Relaxed structures: PdSe

The amount of As in PdSe was varied, by putting it in place of one Se atom in cells of 72, 32 and 16 atoms. In each cell the atoms and the lattice relaxed.

PdSe (P42/mmc), relaxed in HSE06:
{"group": "P4_2/mmc", "cell": {"a": 3.711, "c": 6.356}, "sites": [["Pd", "2c", 0, 0.5, 0], ["Se", "2e", 0, 0, 0.25]]}

PdSe (P42/mmc), relaxed in HISS:
{"group": "P4_2/mmc", "cell": {"a": 3.685, "c": 6.379}, "sites": [["Pd", "2c", 0, 0.5, 0], ["Se", "2e", 0, 0, 0.25]]}

As substituting for Se in PdSe (P42/mmc), 2.78% As, relaxed in r2SCAN:
{"group": "I-42m", "cell": {"a": 15.551, "c": 13.004}, "sites": [["As", "2b", 0, 0, 0.5], ["Pd", "8i", 0.0806, 0.0806, 0.6238], ["Pd", "8i", 0.0841, 0.0841, 0.1242], ["Pd", "8i", 0.2483, 0.2483, 0.625], ["Pd", "16j", 0.0829, 0.2494, 0.3742], ["Pd", "16j", 0.0831, 0.4167, 0.6249], ["Pd", "16j", 0.0843, 0.2508, 0.8757], ["Se", "2a", 0, 0, 0], ["Se", "4e", 0, 0, 0.247], ["Se", "8f", 0, 0.3339, 0], ["Se", "8g", 0, 0.3326, 0.5], ["Se", "8i", 0.1646, 0.1646, 0.4992], ["Se", "8i", 0.1664, 0.1664, 0.7514], ["Se", "8i", 0.1675, 0.1675, 0.2489], ["Se", "8i", 0.168, 0.168, 0.0005], ["Se", "16j", 0.0003, 0.3335, 0.7504]]}

As substituting for Se in PdSe (P42/mmc), 2.78% As, relaxed in PBEsol:
{"group": "I-42m", "cell": {"a": 15.437, "c": 12.886}, "sites": [["As", "2b", 0, 0, 0.5], ["Pd", "8i", 0.0801, 0.0801, 0.6253], ["Pd", "8i", 0.0845, 0.0845, 0.1235], ["Pd", "8i", 0.2477, 0.2477, 0.6249], ["Pd", "16j", 0.0827, 0.249, 0.3742], ["Pd", "16j", 0.083, 0.4164, 0.625], ["Pd", "16j", 0.084, 0.2508, 0.8757], ["Se", "2a", 0, 0, 0], ["Se", "4e", 0, 0, 0.2448], ["Se", "8f", 0, 0.3341, 0], ["Se", "8g", 0, 0.3323, 0.5], ["Se", "8i", 0.1638, 0.1638, 0.4995], ["Se", "8i", 0.1661, 0.1661, 0.7517], ["Se", "8i", 0.1677, 0.1677, 0.2486], ["Se", "8i", 0.1686, 0.1686, 0.0004], ["Se", "16j", 0, 0.3334, 0.7504]]}

As substituting for Se in PdSe (P42/mmc), 6.25% As, relaxed in r2SCAN:
{"group": "I-42m", "cell": {"a": 10.312, "c": 13.1}, "sites": [["As", "2a", 0, 0, 0], ["Pd", "8i", 0.1204, 0.1204, 0.1244], ["Pd", "8i", 0.1268, 0.1268, 0.6238], ["Pd", "16j", 0.1227, 0.3725, 0.8751], ["Se", "2b", 0, 0, 0.5], ["Se", "4c", 0, 0.5, 0], ["Se", "4d", 0, 0.5, 0.25], ["Se", "4e", 0, 0, 0.2546], ["Se", "8i", 0.2462, 0.2462, 0], ["Se", "8i", 0.2493, 0.2493, 0.7507]]}

As substituting for Se in PdSe (P42/mmc), 6.25% As, relaxed in PBEsol:
{"group": "I-42m", "cell": {"a": 10.464, "c": 12.598}, "sites": [["As", "2a", 0, 0, 0], ["Pd", "8i", 0.1245, 0.1245, 0.6261], ["Pd", "8i", 0.1246, 0.1246, 0.122], ["Pd", "16j", 0.124, 0.374, 0.8751], ["Se", "2b", 0, 0, 0.5], ["Se", "4c", 0, 0.5, 0], ["Se", "4d", 0, 0.5, 0.25], ["Se", "4e", 0, 0, 0.2473], ["Se", "8i", 0.2488, 0.2488, 0.7507], ["Se", "8i", 0.2495, 0.2495, 0.4997]]}

As substituting for Se in PdSe (P42/mmc), 12.5% As, relaxed in r2SCAN:
{"group": "I-4m2", "cell": {"a": 7.451, "c": 12.709}, "sites": [["As", "2a", 0, 0, 0], ["Pd", "8i", 0, 0.249, 0.3735], ["Pd", "8i", 0, 0.249, 0.8788], ["Se", "2b", 0, 0, 0.5], ["Se", "2c", 0, 0.5, 0.25], ["Se", "2d", 0, 0.5, 0.75], ["Se", "4e", 0, 0, 0.2465], ["Se", "4f", 0, 0.5, 0.0028]]}

As substituting for Se in PdSe (P42/mmc), 12.5% As, relaxed in PBEsol:
{"group": "I-4m2", "cell": {"a": 7.527, "c": 12.285}, "sites": [["As", "2a", 0, 0, 0], ["Pd", "8i", 0, 0.2486, 0.3735], ["Pd", "8i", 0, 0.2504, 0.8787], ["Se", "2b", 0, 0, 0.5], ["Se", "2c", 0, 0.5, 0.25], ["Se", "2d", 0, 0.5, 0.75], ["Se", "4e", 0, 0, 0.2455], ["Se", "4f", 0, 0.5, 0.0027]]}

As substituting for Se in PdSe (P42/mmc), 12.5% As, relaxed in HSE06:
{"group": "I-4m2", "cell": {"a": 7.653, "c": 12.146}, "sites": [["As", "2a", 0, 0, 0], ["Pd", "8i", 0, 0.2484, 0.3728], ["Pd", "8i", 0, 0.2507, 0.8794], ["Se", "2b", 0, 0, 0.5], ["Se", "2c", 0, 0.5, 0.25], ["Se", "2d", 0, 0.5, 0.75], ["Se", "4e", 0, 0, 0.2437], ["Se", "4f", 0, 0.5, 0.0029]]}

As substituting for Se in PdSe (P42/mmc), 12.5% As, relaxed in HISS:
{"group": "I-4m2", "cell": {"a": 7.604, "c": 12.18}, "sites": [["As", "2a", 0, 0, 0], ["Pd", "8i", 0, 0.2483, 0.3726], ["Pd", "8i", 0, 0.251, 0.8795], ["Se", "2b", 0, 0, 0.5], ["Se", "2c", 0, 0.5, 0.25], ["Se", "2d", 0, 0.5, 0.75], ["Se", "4e", 0, 0, 0.2435], ["Se", "4f", 0, 0.5, 0.0032]]}
